Relaxed structures: InBi

The outermost plane of Bi on both faces of a (100) film of InBi was replaced by P, As or Sb. The film has 10 atoms in its cell. They relaxed, at the in-plane lattice that an earlier step gave it.

A (100) film of InBi, about 12 Å thick, relaxed in PBEsol (GPAW):
10
Lattice="4.8888 0 0 0 4.8628 0 0 0 22.7825" pbc="T T F"
In 2.444 4.783 6.55
Bi 0 2.947 6.598
Bi 2.444 2.031 8.847
In 0 0.006 9.003
In 2.444 0.022 11.391
Bi 0 2.814 11.391
In 0 0.006 13.779
Bi 2.444 2.031 13.935
Bi 0 2.947 16.185
In 2.444 4.783 16.233

A (100) film of InBi, about 12 Å thick, with P for the outermost Bi, relaxed in PBEsol (GPAW):
10
Lattice="4.8888 0 0 0 4.8628 0 0 0 22.6822" pbc="T T F"
In 2.444 4.374 6.721
P 0 3.303 6.896
Bi 2.444 1.886 8.799
In 0 0.065 8.928
In 2.444 0.061 11.341
Bi 0 3.052 11.341
In 0 0.065 13.754
Bi 2.444 1.886 13.883
P 0 3.303 15.786
In 2.444 4.374 15.962

A (100) film of InBi, about 12 Å thick, with As for the outermost Bi, relaxed in PBEsol (GPAW):
10
Lattice="4.8888 0 0 0 4.8628 0 0 0 22.6822" pbc="T T F"
In 2.444 4.476 6.679
As 0 3.215 6.823
Bi 2.444 1.908 8.801
In 0 0.052 8.938
In 2.444 0.051 11.341
Bi 0 3.019 11.341
In 0 0.052 13.744
Bi 2.444 1.908 13.882
As 0 3.215 15.86
In 2.444 4.476 16.003

A (100) film of InBi, about 12 Å thick, with Sb for the outermost Bi, relaxed in PBEsol (GPAW):
10
Lattice="4.8888 0 0 0 4.8628 0 0 0 22.6822" pbc="T T F"
In 2.444 4.691 6.548
Sb 0 3.053 6.609
Bi 2.444 1.968 8.798
In 0 0.012 8.945
In 2.444 0.027 11.341
Bi 0 2.894 11.341
In 0 0.012 13.737
Bi 2.444 1.968 13.884
Sb 0 3.053 16.074
In 2.444 4.691 16.135
